Relaxed structures: ZrPdSi

In ZrPdSi, one Zr atom in 8 was replaced by Ti, Hf or Ta. All runs used one cell of 24 atoms, in which the atoms and the lattice relaxed.

ZrPdSi (Pnma), relaxed in r2SCAN+D3(BJ)-ATM (our DFT code):
{"group": "Pnma", "cell": {"a": 6.622, "b": 3.878, "c": 7.599}, "sites": [["Pd", "4c", 0.1429, 0.25, 0.5615], ["Si", "4c", 0.2383, 0.75, 0.3772], ["Zr", "4c", 0.0261, 0.25, 0.1801]]}

ZrPdSi (Pnma), relaxed in r2SCAN-L (VASP):
{"group": "Pnma", "cell": {"a": 6.655, "b": 3.896, "c": 7.656}, "sites": [["Pd", "4c", 0.1429, 0.75, 0.5613], ["Si", "4c", 0.2403, 0.25, 0.3763], ["Zr", "4c", 0.0275, 0.75, 0.1802]]}

Ti substituting for Zr in ZrPdSi (Pnma), 1 in 8, relaxed in r2SCAN (our DFT code):
24
Lattice="-6.6104 3.8763 0.0061 6.6104 3.8763 -0.0061 0.0071 -3.8763 -7.5906" pbc="T T T"
Pd -2.349 0.969 -7.117
Pd 4.246 0.969 -7.141
Si -4.871 0.969 -6.677
Si 1.738 0.969 -6.642
Zr -0.176 -0.964 -6.228
Zr -0.176 2.902 -6.228
Zr 3.138 2.92 -5.154
Zr -3.473 2.894 -5.148
Si -1.584 0.969 -4.668
Si 5.036 0.969 -4.74
Pd 0.954 4.845 -4.267
Pd 0.956 0.969 -4.247
Pd -0.942 -0.971 -3.325
Pd -0.942 2.909 -3.325
Si 1.616 2.942 -2.851
Si -4.994 2.872 -2.845
Ti -3.132 0.969 -2.432
Zr 3.485 0.969 -2.431
Zr 0.166 0.969 -1.391
Zr 0.174 4.845 -1.363
Si -1.756 2.884 -0.956
Si 4.855 2.931 -0.962
Pd -4.247 2.891 -0.472
Pd 2.363 2.924 -0.478

Ti substituting for Zr in ZrPdSi (Pnma), 1 in 8, relaxed in PBEsol (our DFT code):
24
Lattice="-6.5545 3.8515 0.0055 6.5545 3.8515 -0.0055 0.0063 -3.8515 -7.5479" pbc="T T T"
Pd -2.329 0.963 -7.082
Pd 4.212 0.963 -7.103
Si -4.83 0.963 -6.635
Si 1.724 0.963 -6.601
Zr -0.178 -0.957 -6.197
Zr -0.178 2.883 -6.197
Zr -3.446 2.877 -5.116
Zr 3.109 2.9 -5.121
Si 4.996 0.963 -4.717
Si -1.569 0.963 -4.65
Pd 0.948 0.963 -4.22
Pd 0.947 4.814 -4.24
Pd -0.936 -0.964 -3.308
Pd -0.936 2.89 -3.308
Si -4.956 2.855 -2.826
Si 1.598 2.923 -2.832
Ti -3.102 0.963 -2.423
Zr 3.457 0.963 -2.422
Zr 0.169 0.963 -1.377
Zr 0.175 4.814 -1.35
Si -1.742 2.866 -0.954
Si 4.813 2.911 -0.959
Pd -4.212 2.873 -0.465
Pd 2.342 2.905 -0.471

Ti substituting for Zr in ZrPdSi (Pnma), 1 in 8, relaxed in r2SCAN+D3(BJ)-ATM (our DFT code):
24
Lattice="-6.5894 3.8634 0.0056 6.5894 3.8634 -0.0056 0.0065 -3.8634 -7.5717" pbc="T T T"
Pd -2.341 0.966 -7.1
Pd 4.233 0.966 -7.122
Si -4.857 0.966 -6.661
Si 1.733 0.966 -6.624
Zr -0.177 -0.96 -6.214
Zr -0.177 2.892 -6.214
Zr -3.462 2.884 -5.134
Zr 3.127 2.911 -5.14
Si -1.579 0.966 -4.658
Si 5.019 0.966 -4.729
Pd 0.95 4.829 -4.257
Pd 0.953 0.966 -4.237
Pd -0.94 -0.967 -3.316
Pd -0.94 2.899 -3.316
Si -4.979 2.862 -2.837
Si 1.611 2.933 -2.843
Ti -3.121 0.966 -2.428
Zr 3.474 0.966 -2.425
Zr 0.167 0.966 -1.386
Zr 0.174 4.829 -1.358
Si -1.75 2.874 -0.954
Si 4.839 2.921 -0.96
Pd -4.234 2.881 -0.471
Pd 2.355 2.914 -0.477

Ti substituting for Zr in ZrPdSi (Pnma), 1 in 8, relaxed in r2SCAN-L (VASP):
24
Lattice="-6.6222 3.8828 0.0061 6.6222 3.8828 -0.0061 0.007 -3.8828 -7.6272" pbc="T T T"
Pd -2.352 0.971 -7.151
Pd 4.256 0.971 -7.176
Si -4.894 0.971 -6.701
Si 1.728 0.971 -6.667
Zr -0.185 -0.965 -6.258
Zr -0.185 2.906 -6.258
Zr -3.489 2.9 -5.173
Zr 3.133 2.924 -5.179
Si 5.03 0.971 -4.771
Si -1.603 0.971 -4.7
Pd 0.957 0.971 -4.266
Pd 0.954 4.854 -4.286
Pd -0.945 -0.972 -3.342
Pd -0.945 2.913 -3.342
Si -4.988 2.876 -2.852
Si 1.634 2.948 -2.858
Ti -3.126 0.971 -2.445
Zr 3.501 0.971 -2.443
Zr 0.176 0.971 -1.396
Zr 0.183 4.854 -1.369
Si -1.745 2.889 -0.967
Si 4.878 2.935 -0.973
Pd -4.255 2.896 -0.473
Pd 2.368 2.928 -0.479

Ti substituting for Zr in ZrPdSi (Pnma), 1 in 8, relaxed in HSE06 (our DFT code):
24
Lattice="-6.5899 3.8741 0.0066 6.5899 3.8741 -0.0066 0.0076 -3.8741 -7.5642" pbc="T T T"
Pd -2.342 0.969 -7.093
Pd 4.234 0.969 -7.115
Si -4.868 0.969 -6.654
Si 1.722 0.969 -6.62
Zr -0.175 -0.963 -6.202
Zr -0.175 2.9 -6.202
Zr -3.461 2.892 -5.135
Zr 3.129 2.92 -5.142
Si -1.587 0.969 -4.651
Si 5.01 0.969 -4.723
Pd 0.957 0.969 -4.231
Pd 0.952 4.843 -4.25
Pd -0.941 -0.97 -3.317
Pd -0.941 2.907 -3.317
Si -4.967 2.869 -2.833
Si 1.623 2.943 -2.84
Ti -3.121 0.969 -2.418
Zr 3.475 0.969 -2.415
Zr 0.165 0.969 -1.392
Zr 0.172 4.843 -1.365
Si -1.741 2.88 -0.953
Si 4.849 2.931 -0.96
Pd -4.233 2.889 -0.468
Pd 2.356 2.922 -0.475

Hf substituting for Zr in ZrPdSi (Pnma), 1 in 8, relaxed in r2SCAN (our DFT code):
24
Lattice="-6.6352 3.8869 0.0009 6.6352 3.8869 -0.0009 0.0011 -3.8869 -7.6126" pbc="T T T"
Pd 4.262 0.972 -7.151
Pd -2.37 0.972 -7.146
Si -4.897 0.972 -6.681
Si 1.736 0.972 -6.671
Zr -0.173 -0.972 -6.24
Zr -0.173 2.916 -6.24
Zr -3.49 2.913 -5.175
Zr 3.145 2.918 -5.176
Si -1.584 0.972 -4.735
Si 5.055 0.972 -4.744
Pd 0.947 0.972 -4.27
Pd 0.95 4.859 -4.272
Pd -0.952 -0.969 -3.335
Pd -0.952 2.912 -3.335
Si -5.047 2.911 -2.87
Si 1.589 2.92 -2.871
Hf -3.142 0.972 -2.434
Zr 3.492 0.972 -2.437
Zr 0.173 0.972 -1.374
Zr 0.174 4.859 -1.371
Si -1.738 2.912 -0.936
Si 4.897 2.919 -0.937
Pd -4.262 2.908 -0.474
Pd 2.373 2.923 -0.475

Hf substituting for Zr in ZrPdSi (Pnma), 1 in 8, relaxed in PBEsol (our DFT code):
24
Lattice="-6.5793 3.863 0.0007 6.5793 3.863 -0.0007 0.0009 -3.863 -7.5685" pbc="T T T"
Pd -2.349 0.966 -7.108
Pd 4.228 0.966 -7.112
Si -4.854 0.966 -6.637
Si 1.723 0.966 -6.629
Zr -0.174 -0.967 -6.208
Zr -0.174 2.898 -6.208
Zr -3.464 2.895 -5.142
Zr 3.116 2.899 -5.143
Si -1.568 0.966 -4.714
Si 5.014 0.966 -4.72
Pd 0.939 0.966 -4.243
Pd 0.942 4.829 -4.244
Pd -0.944 -0.963 -3.319
Pd -0.944 2.895 -3.319
Si 1.571 2.9 -2.851
Si -5.008 2.894 -2.85
Hf -3.113 0.966 -2.425
Zr 3.465 0.966 -2.427
Zr 0.175 0.966 -1.361
Zr 0.175 4.829 -1.359
Si -1.725 2.895 -0.934
Si 4.855 2.9 -0.935
Pd -4.227 2.891 -0.467
Pd 2.352 2.904 -0.468

Hf substituting for Zr in ZrPdSi (Pnma), 1 in 8, relaxed in r2SCAN+D3(BJ)-ATM (our DFT code):
24
Lattice="-6.6143 3.8745 0.0009 6.6143 3.8745 -0.0009 0.001 -3.8745 -7.5933" pbc="T T T"
Pd -2.362 0.969 -7.128
Pd 4.25 0.969 -7.132
Si -4.881 0.969 -6.663
Si 1.73 0.969 -6.654
Zr -0.173 -0.969 -6.226
Zr -0.173 2.906 -6.226
Zr -3.48 2.903 -5.161
Zr 3.134 2.909 -5.162
Si -1.579 0.969 -4.724
Si 5.039 0.969 -4.732
Pd 0.945 0.969 -4.26
Pd 0.947 4.843 -4.261
Pd -0.949 -0.966 -3.327
Pd -0.949 2.903 -3.327
Si -5.031 2.902 -2.862
Si 1.584 2.91 -2.863
Hf -3.131 0.969 -2.43
Zr 3.481 0.969 -2.431
Zr 0.173 0.969 -1.37
Zr 0.174 4.843 -1.366
Si -1.733 2.902 -0.935
Si 4.882 2.909 -0.936
Pd -4.249 2.898 -0.473
Pd 2.365 2.913 -0.474

Hf substituting for Zr in ZrPdSi (Pnma), 1 in 8, relaxed in r2SCAN-L (VASP):
24
Lattice="-6.6464 3.892 0.0005 6.6464 3.892 -0.0005 0.0006 -3.892 -7.649" pbc="T T T"
Pd -2.374 0.973 -7.182
Pd 4.27 0.973 -7.186
Si -4.919 0.973 -6.705
Si 1.724 0.973 -6.695
Zr -0.183 -0.974 -6.271
Zr -0.183 2.92 -6.271
Zr -3.506 2.916 -5.199
Zr 3.14 2.922 -5.2
Si -1.601 0.973 -4.766
Si 5.05 0.973 -4.774
Pd 0.949 0.973 -4.289
Pd 0.952 4.865 -4.291
Pd -0.956 -0.969 -3.352
Pd -0.956 2.915 -3.352
Si -5.042 2.914 -2.876
Si 1.605 2.924 -2.877
Hf -3.137 0.973 -2.447
Zr 3.507 0.973 -2.449
Zr 0.183 0.973 -1.38
Zr 0.184 4.865 -1.377
Si -1.727 2.916 -0.948
Si 4.919 2.922 -0.949
Pd -4.269 2.91 -0.476
Pd 2.377 2.928 -0.477

Hf substituting for Zr in ZrPdSi (Pnma), 1 in 8, relaxed in HSE06 (our DFT code):
24
Lattice="-6.6171 3.8894 0.0004 6.6171 3.8894 -0.0004 0.0005 -3.8894 -7.5853" pbc="T T T"
Pd -2.364 0.972 -7.122
Pd 4.252 0.972 -7.126
Si -4.896 0.972 -6.656
Si 1.719 0.972 -6.65
Zr -0.172 -0.973 -6.21
Zr -0.172 2.918 -6.21
Zr -3.48 2.915 -5.166
Zr 3.137 2.919 -5.166
Si -1.59 0.972 -4.721
Si 5.028 0.972 -4.725
Pd 0.944 0.972 -4.255
Pd 0.946 4.862 -4.255
Pd -0.95 -0.97 -3.325
Pd -0.95 2.915 -3.325
Si -5.025 2.916 -2.862
Si 1.593 2.918 -2.862
Hf -3.135 0.972 -2.418
Zr 3.481 0.972 -2.42
Zr 0.172 0.972 -1.376
Zr 0.173 4.862 -1.374
Si -1.72 2.916 -0.93
Si 4.897 2.918 -0.93
Pd -4.252 2.912 -0.47
Pd 2.365 2.922 -0.47

Hf substituting for Zr in ZrPdSi (Pnma), 1 in 8, relaxed in PBE0 (our DFT code):
24
Lattice="-6.6171 3.8892 0.0004 6.6171 3.8892 -0.0004 0.0005 -3.8892 -7.583" pbc="T T T"
Pd -2.364 0.972 -7.121
Pd 4.252 0.972 -7.125
Si -4.898 0.972 -6.654
Si 1.717 0.972 -6.647
Zr -0.172 -0.973 -6.207
Zr -0.172 2.918 -6.207
Zr -3.48 2.914 -5.165
Zr 3.137 2.919 -5.165
Si -1.592 0.972 -4.72
Si 5.026 0.972 -4.724
Pd 0.944 0.972 -4.252
Pd 0.946 4.861 -4.253
Pd -0.949 -0.97 -3.325
Pd -0.949 2.915 -3.325
Si -5.023 2.916 -2.861
Si 1.595 2.918 -2.861
Hf -3.134 0.972 -2.417
Zr 3.481 0.972 -2.418
Zr 0.172 0.972 -1.376
Zr 0.174 4.861 -1.375
Si -1.718 2.916 -0.93
Si 4.899 2.918 -0.93
Pd -4.252 2.912 -0.468
Pd 2.365 2.922 -0.469

Ta substituting for Zr in ZrPdSi (Pnma), 1 in 8, relaxed in r2SCAN (our DFT code):
24
Lattice="-6.5929 3.8882 0.0097 6.5929 3.8882 -0.0097 0.0113 -3.8882 -7.5833" pbc="T T T"
Pd -2.333 0.972 -7.097
Pd 4.236 0.972 -7.137
Si -4.863 0.972 -6.68
Si 1.728 0.972 -6.627
Zr -0.177 -0.966 -6.223
Zr -0.177 2.91 -6.223
Zr 3.13 2.932 -5.151
Zr -3.463 2.9 -5.141
Si -1.572 0.972 -4.65
Si 5.017 0.972 -4.74
Pd 0.952 4.86 -4.279
Pd 0.972 0.972 -4.233
Pd -0.935 -0.98 -3.328
Pd -0.935 2.924 -3.328
Si -4.982 2.878 -2.836
Si 1.611 2.955 -2.846
Ta -3.116 0.972 -2.441
Zr 3.487 0.972 -2.421
Zr 0.163 0.972 -1.395
Zr 0.193 4.86 -1.367
Si -1.75 2.893 -0.96
Si 4.843 2.939 -0.97
Pd -4.242 2.898 -0.46
Pd 2.351 2.934 -0.47

Ta substituting for Zr in ZrPdSi (Pnma), 1 in 8, relaxed in PBEsol (our DFT code):
24
Lattice="-6.5401 3.8638 0.0087 6.5401 3.8638 -0.0087 0.0101 -3.8638 -7.5394" pbc="T T T"
Pd -2.318 0.966 -7.063
Pd 4.204 0.966 -7.097
Si -4.823 0.966 -6.634
Si 1.716 0.966 -6.586
Zr -0.178 -0.96 -6.19
Zr -0.178 2.892 -6.19
Zr -3.439 2.884 -5.108
Zr 3.102 2.912 -5.117
Si 4.979 0.966 -4.714
Si -1.558 0.966 -4.638
Pd 0.961 0.966 -4.207
Pd 0.945 4.83 -4.247
Pd -0.93 -0.972 -3.311
Pd -0.93 2.904 -3.311
Si -4.949 2.864 -2.818
Si 1.592 2.932 -2.827
Ta -3.088 0.966 -2.429
Zr 3.459 0.966 -2.412
Zr 0.167 0.966 -1.38
Zr 0.191 4.83 -1.354
Si -1.734 2.878 -0.956
Si 4.806 2.918 -0.964
Pd -4.208 2.88 -0.455
Pd 2.332 2.916 -0.464

Ta substituting for Zr in ZrPdSi (Pnma), 1 in 8, relaxed in r2SCAN+D3(BJ)-ATM (our DFT code):
24
Lattice="-6.5725 3.8753 0.0098 6.5725 3.8753 -0.0098 0.0113 -3.8753 -7.5636" pbc="T T T"
Pd -2.326 0.969 -7.079
Pd 4.224 0.969 -7.118
Si -4.848 0.969 -6.66
Si 1.723 0.969 -6.609
Zr -0.177 -0.962 -6.208
Zr -0.177 2.9 -6.208
Zr -3.453 2.891 -5.126
Zr 3.12 2.922 -5.136
Si 5.002 0.969 -4.728
Si -1.567 0.969 -4.641
Pd 0.95 4.844 -4.267
Pd 0.969 0.969 -4.222
Pd -0.932 -0.977 -3.32
Pd -0.932 2.915 -3.32
Si -4.967 2.869 -2.828
Si 1.605 2.944 -2.837
Ta -3.106 0.969 -2.436
Zr 3.476 0.969 -2.416
Zr 0.164 0.969 -1.389
Zr 0.192 4.844 -1.362
Si -1.744 2.884 -0.958
Si 4.828 2.929 -0.968
Pd -4.229 2.889 -0.459
Pd 2.343 2.924 -0.469

Ta substituting for Zr in ZrPdSi (Pnma), 1 in 8, relaxed in r2SCAN-L (VASP):
24
Lattice="-6.607 3.8931 0.0099 6.607 3.8931 -0.0099 0.0114 -3.8931 -7.6204" pbc="T T T"
Pd 4.246 0.973 -7.172
Pd -2.337 0.973 -7.133
Si -4.887 0.973 -6.703
Si 1.719 0.973 -6.652
Zr -0.186 -0.967 -6.255
Zr -0.186 2.914 -6.255
Zr -3.479 2.905 -5.164
Zr 3.128 2.934 -5.174
Si 5.016 0.973 -4.771
Si -1.589 0.973 -4.682
Pd 0.973 0.973 -4.253
Pd 0.955 4.866 -4.299
Pd -0.938 -0.982 -3.346
Pd -0.938 2.928 -3.346
Si 1.627 2.957 -2.853
Si -4.98 2.882 -2.843
Ta -3.114 0.973 -2.454
Zr 3.503 0.973 -2.435
Zr 0.172 0.973 -1.399
Zr 0.203 4.866 -1.372
Si -1.741 2.898 -0.972
Si 4.866 2.942 -0.982
Pd -4.251 2.903 -0.46
Pd 2.356 2.937 -0.47

Ta substituting for Zr in ZrPdSi (Pnma), 1 in 8, relaxed in HSE06 (our DFT code):
24
Lattice="-6.5859 3.874 0.0108 6.5859 3.874 -0.0108 0.0126 -3.874 -7.5679" pbc="T T T"
Pd -2.329 0.968 -7.079
Pd 4.231 0.968 -7.127
Si -4.86 0.968 -6.666
Si 1.719 0.968 -6.61
Zr -0.174 -0.963 -6.211
Zr -0.174 2.9 -6.211
Zr -3.463 2.892 -5.132
Zr 3.123 2.919 -5.143
Si 4.999 0.968 -4.735
Si -1.574 0.968 -4.643
Pd 0.945 4.842 -4.267
Pd 0.975 0.968 -4.211
Pd -0.929 -0.98 -3.327
Pd -0.929 2.917 -3.327
Si -4.967 2.865 -2.826
Si 1.619 2.946 -2.837
Ta -3.108 0.969 -2.432
Zr 3.487 0.968 -2.411
Zr 0.163 0.968 -1.394
Zr 0.192 4.842 -1.364
Si -1.743 2.883 -0.961
Si 4.842 2.928 -0.972
Pd -4.24 2.889 -0.458
Pd 2.346 2.922 -0.469
